Crystal record: WVRh6 (P-6m2)

WVRh6 was built from WMoRh6 (P-6m2) by replacing Mo by V.

Method
We optimised the atoms and lattice with plane-wave r2SCAN, keeping the symmetry. For comparison we relaxed it with PBEsol.

Computing times, on virtual CPUs of a shared AMD EPYC server
Method | k-points | One run
r2SCAN | 8×8×9 | 74 s on 1 CPU
PBEsol | 8×8×9 | 52 s on 1 CPU
r2SCAN+SOC | 8×8×9 | 91 s on 2 CPUs
HSE06 | 7×7×7 | 70 s on 6 CPUs
HSE12 | 7×7×7 | 92 s on 6 CPUs
One run is the wall time to compute the 8-atom cell from scratch, at fixed geometry with those k-points, plus any analysis of its bands, orbitals and charges, which differs between methods.

The resistivity is only the part that phonons cause in a perfect, ordered crystal, by the Boltzmann equation with harmonic phonons and no thermal expansion. In tests, half of 74 compounds measured 1.1 to 2 times r2SCAN's value, or 1.2 to 2.1 times PBEsol's, in part from their defects. A quarter measured more, carbides often several times as much, and a few about a third less than was computed. Spin-orbit coupling is left out, and can matter with W: in tests with Ta, W, Re, Ir and Pt, leaving it out put the resistivity 4 to 36% low. The mean over directions is the inverse of the mean conductivity, and is near a polycrystal's value.

Structure
The crystal is hexagonal (P-6m2). Its primitive cell in POSCAR format:
WVRh6
1.0
5.4267 0 0
-2.7133 4.6997 0
0 0 4.3113
V Rh W
1 6 1
Direct
0.3333 0.6667 0.5
0.4988 0.5012 0
0.0023 0.5012 0
0.4988 0.9977 0
0.8329 0.1671 0.5
0.3342 0.1671 0.5
0.8329 0.6658 0.5
0 0 0

Properties
Property | Method and value
Formation energy (eV/atom) | r2SCAN gives −0.357, PBEsol gives −0.362
Volume per atom (Å³) | r2SCAN gives 13.74, PBEsol gives 13.56
Resistivity from phonons at 300 K (mean over directions), in μΩ cm | r2SCAN gives 15.9, PBEsol gives 14.2
Bulk modulus (GPa) | PBEsol gives 305

It has no band gap in r2SCAN, and the states at the Fermi level are mainly Rh d. It has none in HSE06 or HSE12 either.

Stability
At 0 K, r2SCAN finds no imaginary vibration in a supercell of 96 atoms.